Computed properties of Mg2SnZn3S3Se3 (P31m)

This crystal was derived from MgZnSSe (P3m1; itself made from ZnS by substitution) by replacing 33.3% of the Mg by Sn in an ordered pattern.

How was it computed?
We optimised the atoms and lattice with plane-wave PBE in our DFT code, keeping the symmetry. We then ran the hybrid HSE06@PBE (GPAW) on the result. For comparison we relaxed it with the machine-learned potential PET-OMat-S.

Computing times, on virtual CPUs of a shared Intel Xeon (Granite Rapids) server
Method | k-points | One run
PBE (our DFT code) | 4×4×4 | not given
r2SCAN (GPAW) | 4×4×4 | 12 min on 6 CPUs
HSE06@PBE (GPAW) | 2×3×3 | 6.5 min on 2 CPUs
PET-OMat-S | n/a | under 1 s on 1 CPU
One run is the wall time to compute the 12-atom cell from scratch, at fixed geometry with those k-points, plus any analysis of its bands, orbitals and charges, which differs between methods.

The formation energy's elemental references include the S8 molecule.

Where are the atoms?
The crystal is trigonal (P31m). Its primitive cell in extended XYZ format, in Å:
12
Lattice="0 0 7.0662 0 6.9631 0 -6.0302 -3.4816 0" pbc="T T T"
Sn 0 2.321 0.116
Mg -4.02 2.321 0.122
Mg -2.01 -1.161 0.122
S 0 2.321 3.162
S -4.02 2.321 2.633
S -2.01 -1.161 2.633
Zn -3.991 4.625 3.461
Zn -2.04 1.143 3.461
Zn 0 4.676 3.461
Se -3.882 4.563 5.976
Se -2.148 1.081 5.976
Se 0 4.801 5.976

Mg has 1 S at 2.51 and 3 Se at 2.55 Å; Zn has 3 S at 2.37 to 2.45 and 1 Se at 2.52 Å; Sn has 1 S at 3.05 and 3 Se at 2.76 Å.

What does the calculation predict?
Method | Band gap (eV) | Formation energy (eV/atom) | Volume per atom (Å³)
PBE | 0.85 | −0.774 | 24.73
HSE06@PBE | 1.43 | n/a | n/a
PET-OMat-S | n/a | −0.776 | 24.79

In PBE the gap is indirect; the valence edge is mainly Se p and S p.

What is known of its stability?
At 0 K, PBE finds almost no stiffness against one strain.